Sc3NbO (Pm-3m)

The starting structure is a calculated one from the Alexandria database (agm002559899).

We optimised the atoms and lattice with plane-wave r2SCAN in our DFT code, keeping the symmetry. For comparison we relaxed it with PBEsol (our DFT code).

Computing times, on virtual CPUs of a shared AMD EPYC server
Method | k-points | One run
r2SCAN (our DFT code) | 9×9×9 | 19 s on 1 CPU
PBEsol (our DFT code) | 9×9×9 | 9.6 s on 1 CPU
SCAN+rVV10 (VASP) | 9×9×9 | not given
r2SCAN+D3(BJ) (our DFT code) | 9×9×9 | 13 s on 1 CPU
N12-SX (VASP) | 8×8×8 | not given
HSE06 (our DFT code) | 7×7×7 | 38 s on 2 CPUs
One run is the wall time to compute the 5-atom cell from scratch, at fixed geometry with those k-points, plus any analysis of its bands, orbitals and charges, which differs between methods. N12-SX (VASP) takes its exact exchange from every second k-point along each axis.

The plasma energy is the unscreened one, from the bands' slopes on the Fermi surface, which was sampled on a fine grid of its own, and not on the k-mesh. It is not the plasmon's energy, which is shifted by transitions between bands. Among metals that have been measured, Drude fits to optical data mostly come within 10% of such values for simple and noble metals. They are up to about 40% lower for transition metals and their compounds, and lower still for strongly correlated ones. The resistivity is only the part that phonons cause in a perfect, ordered crystal, by the Boltzmann equation with harmonic phonons and no thermal expansion. In tests, half of 74 compounds measured 1.1 to 2 times r2SCAN's value, or 1.2 to 2.1 times PBEsol's, in part from their defects. A quarter measured more, carbides often several times as much, and a few about a third less than was computed. Oxides are less sure: in IrO₂, both functionals give only about a quarter of a clean crystal's value. With a mean free path under about 3 nm a real metal's resistivity begins to saturate. That is left out, and may be why PBEsol puts titanium's and vanadium's about 25% high. Vanadium's is 60% high in r2SCAN, which makes its coupling too strong.

data_Sc3NbO
_symmetry_space_group_name_H-M 'Pm-3m'
_symmetry_Int_Tables_number 221
_cell_length_a 4.426
_cell_length_b 4.426
_cell_length_c 4.426
_cell_angle_alpha 90
_cell_angle_beta 90
_cell_angle_gamma 90
loop_
_atom_site_label
_atom_site_fract_x
_atom_site_fract_y
_atom_site_fract_z
O1 0.5 0.5 0.5
Sc1 0 0.5 0.5
Nb1 0 0 0

At 0 K, r2SCAN finds no imaginary vibration in a supercell of 135 atoms, though the machine-learned potential MACE-MPA-0 finds it unstable, with imaginary vibration in a supercell of 40 atoms (down to 55i cm⁻¹).

Formation energy (eV/atom): r2SCAN gives −1.177, PBEsol gives −1.136
Volume per atom (Å³): r2SCAN gives 17.34, PBEsol gives 16.75
Resistivity from phonons at 300 K (mean over directions), in μΩ cm: r2SCAN gives 75.3, PBEsol gives 56.3
Drude plasma energy (mean over directions), in eV: r2SCAN gives 3.71, PBEsol gives 3.81

It has no band gap in r2SCAN, and the states at the Fermi level are mainly Sc d and Nb d. It has none in N12-SX or HSE06 either. LDA in the program GPAW has no result, as it didn't converge within the allowed steps.